Computed properties of HfZr3S8 (C222)

HfZr3S8 was modelled from HfZr3O8 (C222; itself made from ZrO2 by substitution) by replacing O by S.

r2SCAN: meta-GGA DFT (VASP), gave the structure
HSE06@PBE: hybrid DFT (GPAW), at the r2SCAN geometry
LDA: plane-wave DFT (VASP), relaxed for itself

Computing times, on virtual CPUs of a shared server
Method | k-points | One run
r2SCAN (VASP) | 4×4×4 | not given
r2SCAN (GPAW) | 4×4×4 | 12 min on 8 CPUs
LDA (VASP) | 4×4×4 | not given
HSE06@PBE (GPAW) | 2×2×2 | 3.2 min on 4 CPUs
One run is the wall time to compute the 12-atom cell from scratch, at fixed geometry with those k-points, plus any analysis of its bands, orbitals and charges, which differs between methods.

The cell's proportions changed by 25% as it relaxed. The formation energy's elemental references include the S8 molecule.

data_HfZr3S8
_symmetry_space_group_name_H-M 'C222'
_symmetry_Int_Tables_number 21
_cell_length_a 7.163
_cell_length_b 11.178
_cell_length_c 7.163
_cell_angle_alpha 90
_cell_angle_beta 90
_cell_angle_gamma 90
loop_
_atom_site_label
_atom_site_fract_x
_atom_site_fract_y
_atom_site_fract_z
S1 0 0.2248 0
S2 0.2489 0.0223 0.2483
S3 0 0.2731 0.5
Zr1 0.25 0.25 0.2495
Zr2 0 0.5 0.5
Hf1 0 0 0

Hf has 6 S at 2.51 to 2.53 Å; Zr has 6 S at 2.54 to 2.56 Å.

At 0 K, LDA finds no imaginary vibration at the zone centre, though the machine-learned potential MACE-MPA-0 finds it unstable, with imaginary vibration at the zone centre (down to 45i cm⁻¹).

Property | Method and value
Band gap (eV) | r2SCAN gives 0.70, HSE06@PBE gives 1.41, LDA gives 0.04
Formation energy (eV/atom) | r2SCAN gives −1.711, LDA gives −1.586
Volume per atom (Å³) | r2SCAN gives 23.90, LDA gives 22.20
Bulk modulus (GPa) | LDA gives 62
Harmonic-mean electron mass (m_e) | r2SCAN gives 0.246
Shear modulus (GPa) | LDA gives 38

In r2SCAN the gap is nearly direct; the valence edge is mainly S p; the conduction edge is mainly Zr d. mBJ in the program VASP has no result, as it failed a test of convergence.